Relaxed structures: NiPd5C2

In NiPd5C2, every Ni atom was replaced by Co, Pt or Au. Each began in the structure of NiPd5C2, and the atoms and the lattice relaxed within its symmetry.

NiPd5C2 (C2), relaxed in PBEsol:
{"group": "C2", "cell": {"a": 8.474, "b": 5.003, "c": 5.541, "beta": 123.11}, "sites": [["C", "4c", 0.2375, 0.7471, 0.738], ["Ni", "2b", 0, 0.5927, 0.5], ["Pd", "2a", 0, 0.4158, 0], ["Pd", "4c", 0.165, 0.0887, 0.4978], ["Pd", "4c", 0.1701, 0.9099, 0.0066]]}

NiPd5C2 (C2), relaxed in r2SCAN+rVV10:
{"group": "C2", "cell": {"a": 8.502, "b": 5.035, "c": 5.57, "beta": 123.35}, "sites": [["C", "4c", 0.2353, 0.2472, 0.236], ["Ni", "2a", 0, 0.0916, 0], ["Pd", "2b", 0, 0.9152, 0.5], ["Pd", "4c", 0.165, 0.5901, 0.9978], ["Pd", "4c", 0.1701, 0.4093, 0.507]]}

NiPd5C2 (C2), relaxed in HSE03:
{"group": "C2", "cell": {"a": 8.534, "b": 5.068, "c": 5.55, "beta": 123.29}, "sites": [["C", "4c", 0.2362, 0.7482, 0.7374], ["Ni", "2b", 0, 0.5994, 0.5], ["Pd", "2a", 0, 0.4099, 0], ["Pd", "4c", 0.1679, 0.0855, 0.4982], ["Pd", "4c", 0.1725, 0.9116, 0.0076]]}

NiPd5C2 (C2), relaxed in HSE06:
{"group": "C2", "cell": {"a": 8.53, "b": 5.065, "c": 5.545, "beta": 123.32}, "sites": [["C", "4c", 0.2362, 0.7483, 0.7374], ["Ni", "2b", 0, 0.5994, 0.5], ["Pd", "2a", 0, 0.41, 0], ["Pd", "4c", 0.1678, 0.0855, 0.4981], ["Pd", "4c", 0.1725, 0.9115, 0.0076]]}

CoPd5C2 (C2), relaxed in PBEsol:
{"group": "C2", "cell": {"a": 8.417, "b": 4.969, "c": 5.6, "beta": 123.54}, "sites": [["C", "4c", 0.23, 0.2468, 0.2318], ["Co", "2a", 0, 0.0865, 0], ["Pd", "2b", 0, 0.9163, 0.5], ["Pd", "4c", 0.1639, 0.5926, 0.9963], ["Pd", "4c", 0.1687, 0.4092, 0.5053]]}

CoPd5C2 (C2), relaxed in r2SCAN+rVV10:
{"group": "C2", "cell": {"a": 8.439, "b": 5.0, "c": 5.63, "beta": 123.76}, "sites": [["C", "4c", 0.2266, 0.2472, 0.2291], ["Co", "2a", 0, 0.0841, 0], ["Pd", "2b", 0, 0.9151, 0.5], ["Pd", "4c", 0.1642, 0.5945, 0.9968], ["Pd", "4c", 0.1682, 0.4087, 0.5052]]}

CoPd5C2 (C2), relaxed in HSE03:
{"group": "C2", "cell": {"a": 8.431, "b": 5.034, "c": 5.616, "beta": 123.63}, "sites": [["C", "4c", 0.2247, 0.2488, 0.2285], ["Co", "2a", 0, 0.0894, 0], ["Pd", "2b", 0, 0.9089, 0.5], ["Pd", "4c", 0.1673, 0.591, 0.9982], ["Pd", "4c", 0.1692, 0.4111, 0.505]]}

CoPd5C2 (C2), relaxed in HSE06:
{"group": "C2", "cell": {"a": 8.425, "b": 5.03, "c": 5.61, "beta": 123.63}, "sites": [["C", "4c", 0.2245, 0.7488, 0.7285], ["Co", "2b", 0, 0.5892, 0.5], ["Pd", "2a", 0, 0.4088, 0], ["Pd", "4c", 0.1673, 0.091, 0.4983], ["Pd", "4c", 0.169, 0.9111, 0.0048]]}

Pd5PtC2 (C2), relaxed in PBEsol:
{"group": "C2", "cell": {"a": 8.731, "b": 5.021, "c": 5.562, "beta": 122.26}, "sites": [["C", "4c", 0.2459, 0.7478, 0.7458], ["Pd", "2a", 0, 0.415, 0], ["Pd", "4c", 0.165, 0.916, 0.998], ["Pd", "4c", 0.1657, 0.0887, 0.5004], ["Pt", "2b", 0, 0.58, 0.5]]}

Pd5PtC2 (C2), relaxed in r2SCAN+rVV10:
{"group": "C2", "cell": {"a": 8.78, "b": 5.046, "c": 5.587, "beta": 122.46}, "sites": [["C", "4c", 0.2449, 0.7474, 0.7446], ["Pd", "2a", 0, 0.4147, 0], ["Pd", "4c", 0.1647, 0.9157, 0.9979], ["Pd", "4c", 0.1655, 0.0896, 0.5004], ["Pt", "2b", 0, 0.58, 0.5]]}

Pd5PtC2 (C2), relaxed in HSE03:
{"group": "C2", "cell": {"a": 8.792, "b": 5.076, "c": 5.582, "beta": 122.49}, "sites": [["C", "4c", 0.2448, 0.2478, 0.2446], ["Pd", "2b", 0, 0.9095, 0.5], ["Pd", "4c", 0.1677, 0.4183, 0.4986], ["Pd", "4c", 0.168, 0.5863, 0.0002], ["Pt", "2a", 0, 0.0857, 0]]}

Pd5PtC2 (C2), relaxed in HSE06:
{"group": "C2", "cell": {"a": 8.788, "b": 5.072, "c": 5.577, "beta": 122.5}, "sites": [["C", "4c", 0.2448, 0.7478, 0.7446], ["Pd", "2a", 0, 0.4096, 0], ["Pd", "4c", 0.1677, 0.9182, 0.9986], ["Pd", "4c", 0.168, 0.0862, 0.5], ["Pt", "2b", 0, 0.5858, 0.5]]}

Pd5AuC2 (C2), relaxed in PBEsol:
{"group": "C2", "cell": {"a": 8.922, "b": 5.016, "c": 5.511, "beta": 121.36}, "sites": [["Au", "2a", 0, 0.0721, 0], ["C", "4c", 0.2405, 0.7544, 0.7396], ["Pd", "2b", 0, 0.9213, 0.5], ["Pd", "4c", 0.1666, 0.5803, 0.9987], ["Pd", "4c", 0.1676, 0.4186, 0.4988]]}

Pd5AuC2 (C2), relaxed in r2SCAN+rVV10:
{"group": "C2", "cell": {"a": 8.985, "b": 5.04, "c": 5.533, "beta": 121.5}, "sites": [["Au", "2a", 0, 0.071, 0], ["C", "4c", 0.2399, 0.7545, 0.7391], ["Pd", "2b", 0, 0.9224, 0.5], ["Pd", "4c", 0.1662, 0.5802, 0.9981], ["Pd", "4c", 0.1677, 0.4186, 0.4987]]}

Pd5AuC2 (C2), relaxed in HSE03:
{"group": "C2", "cell": {"a": 8.999, "b": 5.06, "c": 5.538, "beta": 121.24}, "sites": [["Au", "2a", 0, 0.0775, 0], ["C", "4c", 0.2381, 0.7542, 0.7372], ["Pd", "2b", 0, 0.9166, 0.5], ["Pd", "4c", 0.1698, 0.5772, 0.9992], ["Pd", "4c", 0.1712, 0.4216, 0.4997]]}

Pd5AuC2 (C2), relaxed in HSE06:
{"group": "C2", "cell": {"a": 8.988, "b": 5.056, "c": 5.533, "beta": 121.21}, "sites": [["Au", "2a", 0, 0.0777, 0], ["C", "4c", 0.2379, 0.7541, 0.737], ["Pd", "2b", 0, 0.9167, 0.5], ["Pd", "4c", 0.1697, 0.5772, 0.9991], ["Pd", "4c", 0.1713, 0.4215, 0.4999]]}

Pd5AuC2 (C2), held on the lattice of NiPd5C2, relaxed in r2SCAN:
{"group": "C2", "cell": {"a": 8.533, "b": 5.064, "c": 5.589, "beta": 123.34}, "sites": [["Au", "2a", 0, 0.0585, 0], ["C", "4c", 0.2433, 0.7538, 0.7412], ["Pd", "2b", 0, 0.9323, 0.5], ["Pd", "4c", 0.1641, 0.4179, 0.4967], ["Pd", "4c", 0.1658, 0.5829, 0.9987]]}

Pd5AuC2 (C2), held on the lattice of NiPd5C2, relaxed in PBEsol:
{"group": "C2", "cell": {"a": 8.474, "b": 5.002, "c": 5.541, "beta": 123.12}, "sites": [["Au", "2b", 0, 0.5598, 0.5], ["C", "4c", 0.2434, 0.2537, 0.2416], ["Pd", "2a", 0, 0.4324, 0], ["Pd", "4c", 0.1637, 0.9172, 0.9968], ["Pd", "4c", 0.1651, 0.083, 0.4985]]}

Pd5AuC2 (C2), held on the lattice of NiPd5C2, relaxed in r2SCAN+rVV10:
{"group": "C2", "cell": {"a": 8.501, "b": 5.034, "c": 5.57, "beta": 123.34}, "sites": [["Au", "2a", 0, 0.0577, 0], ["C", "4c", 0.2433, 0.7538, 0.7412], ["Pd", "2b", 0, 0.9339, 0.5], ["Pd", "4c", 0.1635, 0.4171, 0.4966], ["Pd", "4c", 0.1651, 0.5833, 0.9984]]}

Pd5AuC2 (C2), held on the lattice of NiPd5C2, relaxed in HSE03:
{"group": "C2", "cell": {"a": 8.534, "b": 5.069, "c": 5.55, "beta": 123.29}, "sites": [["Au", "2b", 0, 0.564, 0.5], ["C", "4c", 0.2419, 0.2532, 0.24], ["Pd", "2a", 0, 0.428, 0], ["Pd", "4c", 0.1656, 0.9188, 0.9967], ["Pd", "4c", 0.167, 0.082, 0.4988]]}

Pd5AuC2 (C2), held on the lattice of NiPd5C2, relaxed in HSE06:
{"group": "C2", "cell": {"a": 8.531, "b": 5.065, "c": 5.545, "beta": 123.33}, "sites": [["Au", "2b", 0, 0.5642, 0.5], ["C", "4c", 0.2418, 0.2532, 0.2398], ["Pd", "2a", 0, 0.4279, 0], ["Pd", "4c", 0.1656, 0.9187, 0.9967], ["Pd", "4c", 0.167, 0.082, 0.4987]]}
